Relaxed structures: In2GaPAs2

One point defect at a time was put into In2GaPAs2: Ga-on-In antisite (next to 4 As); As interstitial. The perfect cell has 24 atoms. Its lattice was held, and the atoms relaxed.

In2GaPAs2 (P3m1), relaxed in PBE (VASP):
{"group": "P3m1", "cell": {"a": 4.217, "c": 10.386}, "sites": [["As", "1a", 0, 0, 0.3344], ["As", "1b", "1/3", "2/3", 0.9841], ["Ga", "1b", "1/3", "2/3", 0.7446], ["In", "1a", 0, 0, 0.0784], ["In", "1c", "2/3", "1/3", 0.4299], ["P", "1c", "2/3", "1/3", 0.6785]]}

In2GaPAs2 (P3m1), relaxed in LDA (CP2K):
{"group": "P3m1", "cell": {"a": 4.123, "c": 10.168}, "sites": [["As", "1a", 0, 0, 0.9837], ["As", "1c", "2/3", "1/3", 0.3342], ["Ga", "1a", 0, 0, 0.7443], ["In", "1b", "1/3", "2/3", 0.4301], ["In", "1c", "2/3", "1/3", 0.0785], ["P", "1b", "1/3", "2/3", 0.6791]]}

A neutral Ga-on-In antisite (next to 4 As) in In2GaPAs2 (P3m1), 24-atom cell, relaxed in PBE (VASP):
{"group": "P3m1", "cell": {"a": 8.434, "c": 10.386}, "sites": [["As", "1a", 0, 0, 0.6809], ["As", "1c", "2/3", "1/3", 0.0172], ["As", "3d", 0.0011, 0.5006, 0.6647], ["As", "3d", 0.1598, 0.3197, 0.0107], ["Ga", "1a", 0, 0, 0.9245], ["Ga", "1c", "2/3", "1/3", 0.2578], ["Ga", "3d", 0.1651, 0.3301, 0.2521], ["In", "1b", "1/3", "2/3", 0.5656], ["In", "3d", 0.0005, 0.5002, 0.9215], ["In", "3d", 0.3293, 0.1647, 0.5736], ["P", "1b", "1/3", "2/3", 0.3152], ["P", "3d", 0.3315, 0.1657, 0.3236]]}

A neutral Ga-on-In antisite (next to 4 As) in In2GaPAs2 (P3m1), 24-atom cell, relaxed in LDA (CP2K):
{"group": "P3m1", "cell": {"a": 8.245, "c": 10.168}, "sites": [["As", "1a", 0, 0, 0.6816], ["As", "1c", "2/3", "1/3", 0.0179], ["As", "3d", 0.0011, 0.5005, 0.6649], ["As", "3d", 0.1597, 0.3194, 0.0109], ["Ga", "1a", 0, 0, 0.9245], ["Ga", "1c", "2/3", "1/3", 0.2586], ["Ga", "3d", 0.1652, 0.3304, 0.2521], ["In", "1b", "1/3", "2/3", 0.5653], ["In", "3d", 0.0006, 0.5003, 0.9215], ["In", "3d", 0.3288, 0.1644, 0.5734], ["P", "1b", "1/3", "2/3", 0.3144], ["P", "3d", 0.3314, 0.1657, 0.3231]]}

A neutral As interstitial in In2GaPAs2 (P3m1), 24-atom cell, relaxed in PBE (VASP):
25
Lattice="8.4342 0 0 -4.2171 7.3042 0 0 0 10.3863" pbc="T T T"
As 4.154 7.268 0.135
As 2.021 3.634 0.158
As -0.06 7.237 0.158
Ga 5.607 3.237 2.101
Ga 1.997 3.675 2.611
Ga -0.036 7.196 2.611
Ga 4.181 7.283 2.638
P 3.847 2.221 3.209
P 2.071 6.065 3.296
P 0.194 2.358 3.484
P -2.078 6.293 3.484
As -1.598 3.947 3.986
In 4.618 2.666 5.665
In 2.047 6.051 5.858
In 0.304 2.339 6.087
In -2.04 6.398 6.087
As 6.476 1.177 6.79
As 4.257 5.02 6.79
As -0.036 4.849 6.895
As 2.546 1.47 7.054
In 6.242 1.058 9.413
In 4.037 4.877 9.413
In -0.05 4.841 9.535
In 2.066 1.193 9.627
As 6.164 3.559 10.199

A neutral As interstitial in In2GaPAs2 (P3m1), 24-atom cell, relaxed in LDA (CP2K):
25
Lattice="8.2453 0 0 -4.1227 7.1407 0 0 0 10.168" pbc="T T T"
As 4.034 7.089 0.132
As 1.964 3.537 0.159
As -0.077 7.073 0.159
Ga 5.501 3.176 2.054
Ga 1.944 3.585 2.56
Ga -0.046 7.032 2.56
Ga 4.059 7.104 2.577
P 3.766 2.174 3.139
P 2.008 5.92 3.225
P 0.192 2.267 3.418
P -2.064 6.173 3.418
As -1.547 3.867 3.923
In 4.601 2.657 5.509
In 1.972 5.899 5.738
In 0.34 2.248 5.976
In -2.006 6.311 5.976
As 6.349 1.136 6.65
As 4.158 4.93 6.65
As -0.077 4.716 6.724
As 2.575 1.487 6.927
In 6.08 1.036 9.215
In 3.937 4.747 9.215
In -0.039 4.738 9.309
In 1.993 1.151 9.419
As 6.04 3.487 9.977
